Relaxed structures: Sn3N4

Hydrostatic pressure was applied to Sn3N4. The atoms and the lattice relaxed at each pressure.

Sn3N4 (Fd-3m), at 3 GPa, relaxed in r2SCAN (VASP):
{"group": "Fd-3m", "origin": 2, "cell": {"a": 9.0}, "sites": [["N", "32e", 0.0088, 0.0088, 0.2412], ["Sn", "8b", 0.125, 0.125, 0.625], ["Sn", "16c", 0, 0, 0]]}

Sn3N4 (Fd-3m), at 3 GPa, relaxed in PBEsol (GPAW):
{"group": "Fd-3m", "origin": 2, "cell": {"a": 8.976}, "sites": [["N", "32e", 0.0088, 0.0088, 0.7412], ["Sn", "8a", 0.125, 0.125, 0.125], ["Sn", "16d", 0, 0, 0.5]]}

Sn3N4 (Fd-3m), at 3 GPa, relaxed in PBE (VASP):
{"group": "Fd-3m", "origin": 2, "cell": {"a": 9.09}, "sites": [["N", "32e", 0.009, 0.009, 0.241], ["Sn", "8b", 0.125, 0.125, 0.625], ["Sn", "16c", 0, 0, 0]]}

Sn3N4 (Fd-3m), at 3 GPa, relaxed in LDA (CP2K):
{"group": "Fd-3m", "origin": 2, "cell": {"a": 8.891}, "sites": [["N", "32e", 0.0088, 0.0088, 0.2412], ["Sn", "8b", 0.125, 0.125, 0.625], ["Sn", "16c", 0, 0, 0]]}

Sn3N4 (Fd-3m), at 6 GPa, relaxed in r2SCAN (VASP):
{"group": "Fd-3m", "origin": 2, "cell": {"a": 8.957}, "sites": [["N", "32e", 0.0087, 0.0087, 0.2413], ["Sn", "8b", 0.125, 0.125, 0.625], ["Sn", "16c", 0, 0, 0]]}

Sn3N4 (Fd-3m), at 6 GPa, relaxed in PBEsol (GPAW):
{"group": "Fd-3m", "origin": 2, "cell": {"a": 8.932}, "sites": [["N", "32e", 0.0087, 0.0087, 0.7413], ["Sn", "8a", 0.125, 0.125, 0.125], ["Sn", "16d", 0, 0, 0.5]]}

Sn3N4 (Fd-3m), at 6 GPa, relaxed in PBE (VASP):
{"group": "Fd-3m", "origin": 2, "cell": {"a": 9.042}, "sites": [["N", "32e", 0.0088, 0.0088, 0.2412], ["Sn", "8b", 0.125, 0.125, 0.625], ["Sn", "16c", 0, 0, 0]]}

Sn3N4 (Fd-3m), at 6 GPa, relaxed in LDA (CP2K):
{"group": "Fd-3m", "origin": 2, "cell": {"a": 8.847}, "sites": [["N", "32e", 0.0087, 0.0087, 0.2413], ["Sn", "8b", 0.125, 0.125, 0.625], ["Sn", "16c", 0, 0, 0]]}

Sn3N4 (Fd-3m), at 9 GPa, relaxed in r2SCAN (VASP):
{"group": "Fd-3m", "origin": 2, "cell": {"a": 8.916}, "sites": [["N", "32e", 0.0086, 0.0086, 0.2414], ["Sn", "8b", 0.125, 0.125, 0.625], ["Sn", "16c", 0, 0, 0]]}

Sn3N4 (Fd-3m), at 9 GPa, relaxed in PBEsol (GPAW):
{"group": "Fd-3m", "origin": 2, "cell": {"a": 8.89}, "sites": [["N", "32e", 0.0086, 0.0086, 0.7414], ["Sn", "8a", 0.125, 0.125, 0.125], ["Sn", "16d", 0, 0, 0.5]]}

Sn3N4 (Fd-3m), at 9 GPa, relaxed in PBE (VASP):
{"group": "Fd-3m", "origin": 2, "cell": {"a": 8.997}, "sites": [["N", "32e", 0.0087, 0.0087, 0.2413], ["Sn", "8b", 0.125, 0.125, 0.625], ["Sn", "16c", 0, 0, 0]]}

Sn3N4 (Fd-3m), at 9 GPa, relaxed in LDA (CP2K):
{"group": "Fd-3m", "origin": 2, "cell": {"a": 8.806}, "sites": [["N", "32e", 0.0086, 0.0086, 0.2414], ["Sn", "8b", 0.125, 0.125, 0.625], ["Sn", "16c", 0, 0, 0]]}

Sn3N4 (Fd-3m), at 12 GPa, relaxed in r2SCAN (VASP):
{"group": "Fd-3m", "origin": 2, "cell": {"a": 8.879}, "sites": [["N", "32e", 0.0085, 0.0085, 0.2415], ["Sn", "8b", 0.125, 0.125, 0.625], ["Sn", "16c", 0, 0, 0]]}

Sn3N4 (Fd-3m), at 12 GPa, relaxed in PBEsol (GPAW):
{"group": "Fd-3m", "origin": 2, "cell": {"a": 8.851}, "sites": [["N", "32e", 0.0085, 0.0085, 0.7415], ["Sn", "8a", 0.125, 0.125, 0.125], ["Sn", "16d", 0, 0, 0.5]]}

Sn3N4 (Fd-3m), at 12 GPa, relaxed in PBE (VASP):
{"group": "Fd-3m", "origin": 2, "cell": {"a": 8.956}, "sites": [["N", "32e", 0.0086, 0.0086, 0.2414], ["Sn", "8b", 0.125, 0.125, 0.625], ["Sn", "16c", 0, 0, 0]]}

Sn3N4 (Fd-3m), at 12 GPa, relaxed in LDA (CP2K):
{"group": "Fd-3m", "origin": 2, "cell": {"a": 8.767}, "sites": [["N", "32e", 0.0085, 0.0085, 0.2415], ["Sn", "8b", 0.125, 0.125, 0.625], ["Sn", "16c", 0, 0, 0]]}
